Relaxed structures: La2PtAlSn2

Biaxial strain was applied to La2PtAlSn2 in the (001) plane. Positive strain is tensile. Indices refer to the conventional cell of the ordered crystal (Imm2). On the tetragonal axes of the simpler crystal in which Al and Pt aren't told apart, (001) is of the type {001}. The atoms and the rest of the lattice relaxed, so that the only stress is the imposed one.

La2PtAlSn2 (Imm2), +0.8% biaxial strain in the (001) plane, relaxed in PBE (VASP):
{"group": "Imm2", "cell": {"a": 4.482, "b": 4.483, "c": 16.227}, "sites": [["Al", "2a", 0, 0, 0.7062], ["La", "2a", 0, 0, 0.1209], ["La", "2b", 0, 0.5, 0.3834], ["Pt", "2b", 0, 0.5, 0.9544], ["Sn", "2a", 0, 0, 0.5427], ["Sn", "2b", 0, 0.5, 0.7924]]}

La2PtAlSn2 (Imm2), +1.6% biaxial strain in the (001) plane, relaxed in PBE (VASP):
{"group": "Imm2", "cell": {"a": 4.517, "b": 4.518, "c": 16.133}, "sites": [["Al", "2a", 0, 0, 0.7067], ["La", "2a", 0, 0, 0.12], ["La", "2b", 0, 0.5, 0.383], ["Pt", "2b", 0, 0.5, 0.9554], ["Sn", "2a", 0, 0, 0.5424], ["Sn", "2b", 0, 0.5, 0.7925]]}

La2PtAlSn2 (Imm2), +2.4% biaxial strain in the (001) plane, relaxed in PBE (VASP):
{"group": "Imm2", "cell": {"a": 4.553, "b": 4.554, "c": 16.038}, "sites": [["Al", "2b", 0, 0.5, 0.7072], ["La", "2a", 0, 0, 0.3824], ["La", "2b", 0, 0.5, 0.1191], ["Pt", "2a", 0, 0, 0.9565], ["Sn", "2a", 0, 0, 0.7928], ["Sn", "2b", 0, 0.5, 0.542]]}

La2PtAlSn2 (Imm2), +2.4% biaxial strain in the (001) plane, other dimensions held, relaxed in PBE (VASP):
{"group": "Imm2", "cell": {"a": 4.553, "b": 4.554, "c": 16.325}, "sites": [["Al", "2b", 0, 0.5, 0.7065], ["La", "2a", 0, 0, 0.3837], ["La", "2b", 0, 0.5, 0.1194], ["Pt", "2a", 0, 0, 0.9553], ["Sn", "2a", 0, 0, 0.7931], ["Sn", "2b", 0, 0.5, 0.542]]}
